Relaxed structures: TiAl4

Films of TiAl4 with (001) faces were cut to different thicknesses. Each has the bulk's composition, and bare surfaces. Indices refer to the conventional cell of the ordered crystal (Immm). On the cubic axes of the simpler crystal in which Al and Ti aren't told apart, (001) is of the type {110}. The in-plane lattice was held at the bulk's, and all atoms relaxed.

TiAl4 (Immm), relaxed in PBE (VASP):
{"group": "Immm", "cell": {"a": 2.999, "b": 3.904, "c": 14.039}, "sites": [["Al", "4i", 0, 0, 0.0974], ["Al", "4i", 0, 0, 0.3029], ["Ti", "2c", 0, 0, 0.5]]}

The (001) surface of TiAl4 (Immm), 7.0 Å film, relaxed in PBE (VASP):
5
Lattice="3.9044 0 0 0 2.9989 0 0 0 18.5337" pbc="T T F"
Al 0 0 6.435
Al 1.952 1.499 7.868
Ti 0 0 9.267
Al 1.952 1.499 10.666
Al 0 0 12.099

The (001) surface of TiAl4 (Immm), 14.0 Å film, relaxed in PBE (VASP):
10
Lattice="3.9044 0 0 0 2.9989 0 0 0 25.5529" pbc="T T F"
Al 0 0 6.385
Al 1.952 1.499 7.807
Ti 0 0 9.267
Al 1.952 1.499 10.608
Al 0 0 12.015
Al 1.952 1.499 13.538
Al 0 0 14.945
Ti 1.952 1.499 16.286
Al 0 0 17.746
Al 1.952 1.499 19.168

The (001) surface of TiAl4 (Immm), 21.1 Å film, relaxed in PBE (VASP):
15
Lattice="3.9044 0 0 0 2.9989 0 0 0 32.572" pbc="T T F"
Al 0 0 6.373
Al 1.952 1.499 7.791
Ti 0 0 9.255
Al 1.952 1.499 10.585
Al 0 0 12.005
Al 1.952 1.499 13.51
Al 0 0 14.912
Ti 1.952 1.499 16.286
Al 0 0 17.66
Al 1.952 1.499 19.062
Al 0 0 20.567
Al 1.952 1.499 21.988
Ti 0 0 23.317
Al 1.952 1.499 24.781
Al 0 0 26.199
